Relaxed structures: Re2MoO9

The amount of F in Re2MoO9 was varied, by putting it in place of one O atom (site 3 of 4) in cells of 24 and 12 atoms. In each cell the atoms and the lattice relaxed.

F substituting for O (site 3 of 4) in Re2MoO9 (Cmmm), 5.56% F, relaxed in PBEsol (VASP):
{"group": "Cmmm", "cell": {"a": 7.337, "b": 12.751, "c": 7.607}, "sites": [["F", "2c", 0, 0.5, 0.5], ["Mo", "4l", 0, 0.5, 0.2382], ["O", "2b", 0, 0.5, 0], ["O", "4e", 0.25, 0.25, 0], ["O", "4f", 0.25, 0.25, 0.5], ["O", "8n", 0, 0.2156, 0.2497], ["O", "16r", 0.1777, 0.3931, 0.2503], ["Re", "8m", 0.25, 0.25, 0.25]]}

F substituting for O (site 3 of 4) in Re2MoO9 (Cmmm), 11.1% F, relaxed in PBEsol (VASP):
{"group": "Cmmm", "cell": {"a": 7.331, "b": 12.754, "c": 3.829}, "sites": [["F", "2c", 0, 0.5, 0.5], ["Mo", "2b", 0, 0.5, 0], ["O", "4f", 0.25, 0.25, 0.5], ["O", "4i", 0, 0.2166, 0], ["O", "8p", 0.1775, 0.3949, 0], ["Re", "4e", 0.25, 0.25, 0]]}
